Cubic CsNa2P from first principles

CsNa2P was built from KNa2Sb (Fm-3m) by replacing K by Cs, then replacing Sb by P.

We optimised the atoms and lattice with plane-wave PBEsol in VASP, keeping the symmetry. We then ran G0W0@HSE06 (VASP) on the result. For comparison we relaxed it with the machine-learned potential MACE-MPA-0.

Computing times, on virtual CPUs of a shared AMD EPYC server
Method | k-points | One run
PBEsol (VASP) | 7×7×7 | not given
r2SCAN (GPAW) | 7×7×7 | 73 s on 2 CPUs
OFR2 (VASP) | 7×7×7 | not given
HSEsol (VASP) | 3×3×3 | not given
HSE06 (VASP) | 3×3×3 | not given
G0W0@HSE06 (VASP) | 3×3×3 | not given
evGW0@r2SCAN (VASP) | 3×3×3 | not given
RPA@r2SCAN (VASP) | n/a | not given
MACE-MPA-0 | n/a | under 1 s on 1 CPU
One run is the wall time to compute the 4-atom cell from scratch, at fixed geometry with those k-points, plus any analysis of its bands, orbitals and charges, which differs between methods. Semilocal runs correct the energies, forces and stresses of HSEsol (VASP) and HSE06 (VASP) for a coarse k-mesh, and a single run's time leaves them out. The RPA's time for a cell covers about twenty starts of its program, on the primitive cell and several k-meshes, which count as one run.

A machine-learned potential finds that this structure, once disturbed, distorts and gains at least 139 meV per atom. The G0W0@HSE06 k-mesh misses a band edge, which was reached by a step of 0.24 eV along the PBEsol bands. The formation energy's elemental references include orthorhombic P.

data_CsNa2P
_symmetry_space_group_name_H-M 'Fm-3m'
_symmetry_Int_Tables_number 225
_cell_length_a 7.517
_cell_length_b 7.517
_cell_length_c 7.517
_cell_angle_alpha 90
_cell_angle_beta 90
_cell_angle_gamma 90
loop_
_atom_site_label
_atom_site_fract_x
_atom_site_fract_y
_atom_site_fract_z
Na1 0.25 0.25 0.25
Cs1 0 0 0.5
P1 0 0 0

Property | Method and value
Band gap (eV) | PBEsol gives 0.92, G0W0@HSE06 gives 2.14
Formation energy (eV/atom) | PBEsol gives −0.180, MACE-MPA-0 gives −0.165
Volume per atom (Å³) | PBEsol gives 26.54, MACE-MPA-0 gives 27.03
Harmonic-mean hole mass (m_e) | PBEsol gives 0.28

In PBEsol the gap is nearly direct; the valence edge is mainly P p. The self-consistent evGW0@r2SCAN in the program VASP gives a band gap of 2.10 eV. Local-orbital LDA in the program SIESTA disagrees on the formation energy, giving −0.304 eV/atom.

At 0 K, PBEsol finds almost no stiffness against one strain, though local-orbital LDA in the program SIESTA finds no imaginary vibration at the zone centre. The RPA's numerical error is about 5 meV per atom in a crystal with a clear gap and 15 in one without, or at times three times that, so it doesn't resolve smaller differences. In RPA@r2SCAN (VASP), at the PBEsol geometry and so with some strain energy, this crystal's formation energy from the elements is −0.322 eV/atom.